Sn3SSeTe (Imm2)

This crystal was modelled from Pb3SSeTe (Imm2; itself made from PbS by substitution) by replacing Pb by Sn.

How was it computed?
We optimised the atoms and lattice with plane-wave PBE in GPAW, keeping the symmetry. For comparison we relaxed it with the machine-learned potential PET-OMat-S and PBEsol (VASP).

Computing times, on virtual CPUs of a shared server
Method | k-points | One run
PBE (GPAW) | 8×8×8 | 2.4 min on 6 CPUs
PBEsol (VASP) | 8×8×8 | not given
PET-OMat-S | n/a | under 1 s on 1 CPU
One run is the wall time to compute the 6-atom cell from scratch, at fixed geometry with those k-points, plus any analysis of its bands, orbitals and charges, which differs between methods.

A machine-learned potential finds that this structure, once disturbed, distorts and gains at least 13 meV per atom. The formation energy's elemental references include the S8 molecule.

What does the calculation predict?
Property | PBE | PET-OMat-S | PBEsol
Formation energy (eV/atom) | −0.343 | −0.360 | −0.378
Volume per atom (Å³) | 28.75 | 28.79 | 26.98

What is known of its stability?
At 0 K, PET-OMat-S finds it unstable, with imaginary vibration at the zone centre (down to 84i cm⁻¹).

Where are the atoms?
The crystal is orthorhombic (Imm2). Its primitive cell in JSON:
{"lattice_angstrom": [[-4.2888, 0.0, 0.0], [0.0, 6.1442, 0.0], [2.1444, -3.0721, -6.5473]], "species": ["S", "Se", "Te", "Sn", "Sn", "Sn"], "fractional": [[0.3226, 0.8226, 0.6452], [0.9967, 0.4967, 0.9935], [0.6576, 0.1576, 0.3152], [0.9911, 0.9911, 0.9823], [0.6837, 0.6837, 0.3673], [0.3483, 0.3483, 0.6966]]}

Sn has 2 S at 2.81 to 3.09, 2 Se at 2.89 to 3.25 and 2 Te at 3.06 to 3.29 Å.